Computed properties of CaPt3Si2 (P6/mmm)

CaPt3Si2 was built from CaNi3Si2 (P6/mmm) by replacing Ni by Pt.

We optimised the atoms and lattice with plane-wave r2SCAN in VASP, keeping the symmetry. We then ran the hybrid HSE06 (VASP) and RPA@r2SCAN (VASP) on the result. For comparison we relaxed it with PBEsol (VASP).

Computing times, on virtual CPUs of a shared Intel Xeon server
Method | k-points | One run
r2SCAN (VASP) | 9×9×11 | 3.4 min on 2 CPUs
PBEsol (VASP) | 9×9×11 | 80 s on 1 CPU
r2SCAN+rVV10 (VASP) | 9×9×11 | 12 min on 1 CPU
rMS-RPBEl (VASP) | 9×9×11 | 3.2 min on 2 CPUs
HSE06 (VASP) | 8×8×10 | 18 min on 16 CPUs
RPA@r2SCAN (VASP) | n/a | 61 min on 16 CPUs
One run is the wall time to compute the 6-atom cell from scratch, at fixed geometry with those k-points, plus any analysis of its bands, orbitals and charges, which differs between methods. HSE06 (VASP) takes its exact exchange from every second k-point along each axis. The RPA's time for a cell covers about twenty starts of its program, on the primitive cell and several k-meshes, which count as one run.

A machine-learned potential finds that this structure, once disturbed, distorts and gains at least 28 meV per atom. The RPA's numerical error is about 5 meV per atom in a crystal with a clear gap and 15 in one without, or at times three times that, so it doesn't resolve smaller differences. HSE06 tends to make a metal's bands too wide and its moments too large, so a GGA is often nearer to measurement. The density of states is a broadened average over interpolated bands, and can be 20% or more from the value at the Fermi level itself.

The crystal is hexagonal (P6/mmm). Its primitive cell in fractional coordinates:
a, b, c = 5.579, 5.579, 3.779 Å; α, β, γ = 90°, 90°, 120°
Si 0.3333 0.6667 0
Si 0.6667 0.3333 0
Ca 0 0 0
Pt 0.5 0 0.5
Pt 0.5 0.5 0.5
Pt 0 0.5 0.5

Property | Method and value
Formation energy (eV/atom) | r2SCAN gives −0.908, PBEsol gives −0.892, RPA@r2SCAN gives −0.796
Volume per atom (Å³) | r2SCAN gives 16.98, PBEsol gives 16.74
Bulk modulus (GPa) | r2SCAN gives 164, PBEsol gives 167
Density of states at E_F (states/eV per atom) | r2SCAN gives 0.47, HSE06 gives 0.35, PBEsol gives 0.47
Shear modulus (GPa) | r2SCAN gives 59, PBEsol gives 63
Debye temperature from elasticity (K) | r2SCAN gives 299, PBEsol gives 308
Highest phonon at Γ (cm⁻¹) | PBEsol gives 400

It has no band gap in r2SCAN, and the states at the Fermi level are mainly Pt d. It has none in HSE06 either. Local-orbital BLYP in the program SIESTA disagrees on the shear modulus, giving 24 GPa.

At 0 K, PBEsol finds it unstable, with imaginary vibration at the zone centre (down to 39i cm⁻¹).